Relaxed structures: MgHg2ZnTe4

One point defect at a time was put into MgHg2ZnTe4: Hg-on-Zn antisite; Hg-on-Te antisite (next to 3 Hg and 1 Zn); Hg vacancy (site 2 of 2). The perfect cell has 32 atoms. Its lattice was held, and the atoms relaxed.

MgHg2ZnTe4 (R3m), relaxed in SG4 (VASP):
{"group": "R3m", "cell": {"a": 4.519, "c": 44.142}, "sites": [["Hg", "3a", 0, 0, 0.2522], ["Hg", "3a", 0, 0, 0.4992], ["Mg", "3a", 0, 0, 0.7478], ["Te", "3a", 0, 0, 0.1887], ["Te", "3a", 0, 0, 0.4354], ["Te", "3a", 0, 0, 0.6844], ["Te", "3a", 0, 0, 0.9414], ["Zn", "3a", 0, 0, 0.001]]}

MgHg2ZnTe4 (R3m), relaxed in r2SCAN+D3(BJ) (our DFT code):
{"group": "R3m", "cell": {"a": 4.525, "c": 44.255}, "sites": [["Hg", "3a", 0, 0, 0.5011], ["Hg", "3a", 0, 0, 0.7479], ["Mg", "3a", 0, 0, 0.252], ["Te", "3a", 0, 0, 0.0585], ["Te", "3a", 0, 0, 0.3151], ["Te", "3a", 0, 0, 0.565], ["Te", "3a", 0, 0, 0.8114], ["Zn", "3a", 0, 0, 0.999]]}

A neutral Hg-on-Zn antisite in MgHg2ZnTe4 (R3m), 32-atom cell, relaxed in r2SCAN (our DFT code):
{"group": "R3m", "cell": {"a": 9.106, "c": 44.541}, "sites": [["Hg", "3a", 0, 0, 0.0019], ["Hg", "3a", 0, 0, 0.2522], ["Hg", "3a", 0, 0, 0.4991], ["Hg", "9b", 0.0031, 0.5015, 0.2514], ["Hg", "9b", 0.1669, 0.3338, 0.8322], ["Mg", "3a", 0, 0, 0.7479], ["Mg", "9b", 0.1674, 0.3347, 0.0821], ["Te", "3a", 0, 0, 0.1886], ["Te", "3a", 0, 0, 0.4358], ["Te", "3a", 0, 0, 0.6848], ["Te", "3a", 0, 0, 0.9384], ["Te", "9b", 0.0003, 0.5002, 0.435], ["Te", "9b", 0.0004, 0.5002, 0.1881], ["Te", "9b", 0.1668, 0.3336, 0.2747], ["Te", "9b", 0.1744, 0.3488, 0.0194], ["Zn", "9b", 0.167, 0.3339, 0.3341]]}

A neutral Hg-on-Zn antisite in MgHg2ZnTe4 (R3m), 32-atom cell, relaxed in PBEsol (our DFT code):
{"group": "R3m", "cell": {"a": 9.039, "c": 44.151}, "sites": [["Hg", "3a", 0, 0, 0.0007], ["Hg", "3a", 0, 0, 0.2479], ["Hg", "3a", 0, 0, 0.498], ["Hg", "9b", 0.0003, 0.5002, 0.0008], ["Hg", "9b", 0.168, 0.3361, 0.5818], ["Mg", "3a", 0, 0, 0.7523], ["Mg", "9b", 0.0012, 0.5006, 0.7513], ["Te", "3a", 0, 0, 0.064], ["Te", "3a", 0, 0, 0.3113], ["Te", "3a", 0, 0, 0.5616], ["Te", "3a", 0, 0, 0.8157], ["Te", "9b", 0.0003, 0.5001, 0.5588], ["Te", "9b", 0.0154, 0.5077, 0.8143], ["Te", "9b", 0.1669, 0.3338, 0.6451], ["Te", "9b", 0.1669, 0.3338, 0.3979], ["Zn", "9b", 0.0008, 0.5004, 0.4993]]}

A neutral Hg-on-Zn antisite in MgHg2ZnTe4 (R3m), 32-atom cell, relaxed in SG4 (VASP):
{"group": "R3m", "cell": {"a": 9.039, "c": 44.142}, "sites": [["Hg", "3a", 0, 0, 0.5007], ["Hg", "3a", 0, 0, 0.7478], ["Hg", "3a", 0, 0, 0.9979], ["Hg", "9b", 0.0004, 0.5002, 0.5009], ["Hg", "9b", 0.1681, 0.3361, 0.0818], ["Mg", "3a", 0, 0, 0.2524], ["Mg", "9b", 0.0013, 0.5006, 0.2514], ["Te", "3a", 0, 0, 0.0614], ["Te", "3a", 0, 0, 0.3157], ["Te", "3a", 0, 0, 0.5641], ["Te", "3a", 0, 0, 0.8113], ["Te", "9b", 0.0004, 0.5002, 0.0587], ["Te", "9b", 0.0157, 0.5078, 0.3143], ["Te", "9b", 0.1668, 0.3337, 0.1451], ["Te", "9b", 0.1669, 0.3338, 0.898], ["Zn", "9b", 0.001, 0.5005, 0.9992]]}

A neutral Hg-on-Zn antisite in MgHg2ZnTe4 (R3m), 32-atom cell, relaxed in r2SCAN+D3(BJ) (our DFT code):
{"group": "R3m", "cell": {"a": 9.05, "c": 44.255}, "sites": [["Hg", "3a", 0, 0, 0.002], ["Hg", "3a", 0, 0, 0.2521], ["Hg", "3a", 0, 0, 0.4991], ["Hg", "9b", 0.0031, 0.5016, 0.2514], ["Hg", "9b", 0.1669, 0.3338, 0.8321], ["Mg", "3a", 0, 0, 0.7478], ["Mg", "9b", 0.1674, 0.3347, 0.0821], ["Te", "3a", 0, 0, 0.1886], ["Te", "3a", 0, 0, 0.4357], ["Te", "3a", 0, 0, 0.6847], ["Te", "3a", 0, 0, 0.9385], ["Te", "9b", 0.0003, 0.5001, 0.1881], ["Te", "9b", 0.0003, 0.5002, 0.4349], ["Te", "9b", 0.1668, 0.3336, 0.2748], ["Te", "9b", 0.1745, 0.3491, 0.0194], ["Zn", "9b", 0.1671, 0.3342, 0.3342]]}

A neutral Hg-on-Te antisite (next to 3 Hg and 1 Zn) in MgHg2ZnTe4 (R3m), 32-atom cell, relaxed in r2SCAN (our DFT code):
{"group": "R3m", "cell": {"a": 9.106, "c": 44.541}, "sites": [["Hg", "3a", 0, 0, 0.2512], ["Hg", "3a", 0, 0, 0.4968], ["Hg", "3a", 0, 0, 0.9467], ["Hg", "9b", 0.0039, 0.502, 0.4994], ["Hg", "9b", 0.1706, 0.3411, 0.586], ["Mg", "3a", 0, 0, 0.748], ["Mg", "9b", 0.0025, 0.5013, 0.7478], ["Te", "3a", 0, 0, 0.1878], ["Te", "3a", 0, 0, 0.4325], ["Te", "3a", 0, 0, 0.6847], ["Te", "9b", 0.0003, 0.5002, 0.435], ["Te", "9b", 0.0026, 0.5013, 0.1888], ["Te", "9b", 0.1668, 0.3337, 0.2741], ["Te", "9b", 0.1673, 0.3346, 0.0177], ["Zn", "3a", 0, 0, 0.0066], ["Zn", "9b", 0.1684, 0.3368, 0.3331]]}

A neutral Hg-on-Te antisite (next to 3 Hg and 1 Zn) in MgHg2ZnTe4 (R3m), 32-atom cell, relaxed in PBEsol (our DFT code):
{"group": "R3m", "cell": {"a": 9.039, "c": 44.151}, "sites": [["Hg", "3a", 0, 0, 0.0029], ["Hg", "3a", 0, 0, 0.2486], ["Hg", "3a", 0, 0, 0.5544], ["Hg", "9b", 0.0052, 0.5026, 0.2474], ["Hg", "9b", 0.1684, 0.3367, 0.3337], ["Mg", "3a", 0, 0, 0.7521], ["Mg", "9b", 0.1682, 0.3363, 0.0857], ["Te", "3a", 0, 0, 0.0671], ["Te", "3a", 0, 0, 0.312], ["Te", "3a", 0, 0, 0.8156], ["Te", "9b", 0.0013, 0.5007, 0.8161], ["Te", "9b", 0.1667, 0.3334, 0.8926], ["Te", "9b", 0.1669, 0.3337, 0.3978], ["Te", "9b", 0.1679, 0.3359, 0.6444], ["Zn", "3a", 0, 0, 0.4941], ["Zn", "9b", 0.0031, 0.5015, 0.5001]]}

A neutral Hg-on-Te antisite (next to 3 Hg and 1 Zn) in MgHg2ZnTe4 (R3m), 32-atom cell, relaxed in SG4 (VASP):
{"group": "R3m", "cell": {"a": 9.039, "c": 44.142}, "sites": [["Hg", "3a", 0, 0, 0.0538], ["Hg", "3a", 0, 0, 0.5034], ["Hg", "3a", 0, 0, 0.7487], ["Hg", "9b", 0.0048, 0.5024, 0.7474], ["Hg", "9b", 0.1686, 0.3372, 0.8337], ["Mg", "3a", 0, 0, 0.2521], ["Mg", "9b", 0.1685, 0.3369, 0.5858], ["Te", "3a", 0, 0, 0.3156], ["Te", "3a", 0, 0, 0.5676], ["Te", "3a", 0, 0, 0.8121], ["Te", "9b", 0.0018, 0.5009, 0.3162], ["Te", "9b", 0.1668, 0.3336, 0.3925], ["Te", "9b", 0.1669, 0.3338, 0.8978], ["Te", "9b", 0.1683, 0.3366, 0.1445], ["Zn", "3a", 0, 0, 0.9933], ["Zn", "9b", 0.0034, 0.5017, 0.9999]]}

A neutral Hg-on-Te antisite (next to 3 Hg and 1 Zn) in MgHg2ZnTe4 (R3m), 32-atom cell, relaxed in r2SCAN+D3(BJ) (our DFT code):
{"group": "R3m", "cell": {"a": 9.05, "c": 44.255}, "sites": [["Hg", "3a", 0, 0, 0.2512], ["Hg", "3a", 0, 0, 0.4965], ["Hg", "3a", 0, 0, 0.947], ["Hg", "9b", 0.0042, 0.5021, 0.4993], ["Hg", "9b", 0.1711, 0.3423, 0.5861], ["Mg", "3a", 0, 0, 0.7479], ["Mg", "9b", 0.0028, 0.5014, 0.7478], ["Te", "3a", 0, 0, 0.1878], ["Te", "3a", 0, 0, 0.4323], ["Te", "3a", 0, 0, 0.6847], ["Te", "9b", 0.0004, 0.5002, 0.435], ["Te", "9b", 0.003, 0.5015, 0.1889], ["Te", "9b", 0.1669, 0.3339, 0.2741], ["Te", "9b", 0.1675, 0.3349, 0.0176], ["Zn", "3a", 0, 0, 0.0068], ["Zn", "9b", 0.1683, 0.3367, 0.3332]]}

A neutral Hg vacancy (site 2 of 2) in MgHg2ZnTe4 (R3m), 32-atom cell, relaxed in r2SCAN (our DFT code):
{"group": "R3m", "cell": {"a": 9.106, "c": 44.541}, "sites": [["Hg", "3a", 0, 0, 0.7506], ["Hg", "9b", 0.0193, 0.5097, 0.0009], ["Hg", "9b", 0.1681, 0.3361, 0.0815], ["Mg", "3a", 0, 0, 0.2493], ["Mg", "9b", 0.1728, 0.3455, 0.583], ["Te", "3a", 0, 0, 0.1853], ["Te", "3a", 0, 0, 0.4405], ["Te", "3a", 0, 0, 0.6878], ["Te", "3a", 0, 0, 0.9399], ["Te", "9b", 0.0002, 0.5001, 0.1853], ["Te", "9b", 0.0309, 0.5154, 0.6864], ["Te", "9b", 0.1675, 0.3349, 0.2695], ["Te", "9b", 0.1677, 0.3355, 0.7744], ["Zn", "3a", 0, 0, 0.5011], ["Zn", "9b", 0.0003, 0.5001, 0.501]]}

A neutral Hg vacancy (site 2 of 2) in MgHg2ZnTe4 (R3m), 32-atom cell, relaxed in PBEsol (our DFT code):
{"group": "R3m", "cell": {"a": 9.039, "c": 44.151}, "sites": [["Hg", "3a", 0, 0, 0.2493], ["Hg", "9b", 0.0021, 0.501, 0.252], ["Hg", "9b", 0.1761, 0.3521, 0.3321], ["Mg", "3a", 0, 0, 0.7507], ["Mg", "9b", 0.0153, 0.5076, 0.7502], ["Te", "3a", 0, 0, 0.0574], ["Te", "3a", 0, 0, 0.3122], ["Te", "3a", 0, 0, 0.5599], ["Te", "3a", 0, 0, 0.8151], ["Te", "9b", 0.0001, 0.5001, 0.815], ["Te", "9b", 0.0023, 0.5011, 0.5592], ["Te", "9b", 0.0024, 0.5012, 0.0635], ["Te", "9b", 0.1837, 0.3674, 0.6473], ["Zn", "3a", 0, 0, 0.4992], ["Zn", "9b", 0.1668, 0.3336, 0.8325]]}

A neutral Hg vacancy (site 2 of 2) in MgHg2ZnTe4 (R3m), 32-atom cell, relaxed in SG4 (VASP):
{"group": "R3m", "cell": {"a": 9.039, "c": 44.142}, "sites": [["Hg", "3a", 0, 0, 0.2493], ["Hg", "9b", 0.0021, 0.5011, 0.252], ["Hg", "9b", 0.1763, 0.3526, 0.3322], ["Mg", "3a", 0, 0, 0.7507], ["Mg", "9b", 0.0163, 0.5082, 0.7503], ["Te", "3a", 0, 0, 0.057], ["Te", "3a", 0, 0, 0.3123], ["Te", "3a", 0, 0, 0.5598], ["Te", "3a", 0, 0, 0.815], ["Te", "9b", 0.0002, 0.5001, 0.815], ["Te", "9b", 0.0024, 0.5012, 0.5591], ["Te", "9b", 0.0028, 0.5014, 0.0636], ["Te", "9b", 0.1842, 0.3683, 0.6474], ["Zn", "3a", 0, 0, 0.4991], ["Zn", "9b", 0.1668, 0.3335, 0.8324]]}

A neutral Hg vacancy (site 2 of 2) in MgHg2ZnTe4 (R3m), 32-atom cell, relaxed in r2SCAN+D3(BJ) (our DFT code):
{"group": "R3m", "cell": {"a": 9.05, "c": 44.255}, "sites": [["Hg", "3a", 0, 0, 0.7506], ["Hg", "9b", 0.0205, 0.5102, 0.0011], ["Hg", "9b", 0.168, 0.336, 0.0812], ["Mg", "3a", 0, 0, 0.2493], ["Mg", "9b", 0.1732, 0.3464, 0.5832], ["Te", "3a", 0, 0, 0.1853], ["Te", "3a", 0, 0, 0.4404], ["Te", "3a", 0, 0, 0.6877], ["Te", "3a", 0, 0, 0.9409], ["Te", "9b", 0.0001, 0.5, 0.1854], ["Te", "9b", 0.0348, 0.5174, 0.686], ["Te", "9b", 0.1676, 0.3351, 0.2695], ["Te", "9b", 0.1679, 0.3357, 0.7745], ["Zn", "3a", 0, 0, 0.5011], ["Zn", "9b", 0.0003, 0.5001, 0.5011]]}
